Crystal record: Sc4Ni7Ga6 (Im-3m)

The starting structure is that of Sc4Co7Ge6 (Im-3m), with Co replaced by Ni, and Ge replaced by Ga.

Method
VASP relaxed the atoms and the lattice in PBE, with PBE PAW potentials (Sc_sv, Ni_pv, Ga_d), a 520 eV cutoff, Gaussian smearing of 0.1 eV and 5×5×5 k-points along the computed cell's own vectors. The spins are collinear and spin–orbit coupling is left out, so no moment has an orbital part. An atom's moment is the part within a sphere round it, so the atoms' moments needn't add up to the cell's.

Computing times, on virtual CPUs of a shared server
Method | k-points | Work | Runs | Total CPU time
PBE (VASP) | 5×5×5 | 1 cell of 17 atoms, relaxed | 4 | 2.2 h
A total includes any relaxation, mostly from another method's geometry, and further runs for band edges, spin states, other properties or references, whose cells and meshes can differ.

The PBE formation energy is against the pure elements, each relaxed by the same method, and has no fitted corrections. In a test on known compounds, such values lay typically 0.05 eV per atom from measured enthalpies, and over 0.18 in one case of ten. It doesn't show whether the crystal is stable against other compounds.

Results
Property | Method and value
Net spin moment of the 17-atom cell | PBE gives 0.00 μB
Formation energy | PBE gives −0.587 eV/atom
Volume | PBE gives 14.70 Å³ per atom

In PBE the state given has no atom with a moment of 0.1 μB or more, and no gap or one of under 0.1 eV. Its spins started with sizes of 1.5 μB on Ni. The crystal was first relaxed from a start with parallel spins, and two other patterns of signs were then tried at that geometry. Both ended with much the same moments as the first. An order that wasn't tried may lie lower. The relaxation kept the symmetry of the atoms and their starting spins. Any distortions of under 0.02 Å were then averaged out.

Structure
The crystal is cubic (Im-3m). Its 17-atom cell in fractional coordinates:
a, b, c = 6.873, 6.873, 6.873 Å; α, β, γ = 109.47°, 109.47°, 109.47°
Sc 0 0 0.5
Sc 0 0.5 0
Sc 0.5 0 0
Sc 0.5 0.5 0.5
Ni 0.75 0.25 0.5
Ni 0.75 0.5 0.25
Ni 0.5 0.25 0.75
Ni 0.25 0.5 0.75
Ni 0.25 0.75 0.5
Ni 0.5 0.75 0.25
Ni 0 0 0
Ga 0.6842 0.6842 0
Ga 0.3158 0 0.3158
Ga 0 0.3158 0.3158
Ga 0.3158 0.3158 0
Ga 0.6842 0 0.6842
Ga 0 0.6842 0.6842

Spin moments in μB, in the same order of atoms:
PBE: 0.00 0.00 0.00 0.00 0.00 0.00 0.00 0.00 0.00 0.00 0.00 0.00 0.00 0.00 0.00 0.00 0.00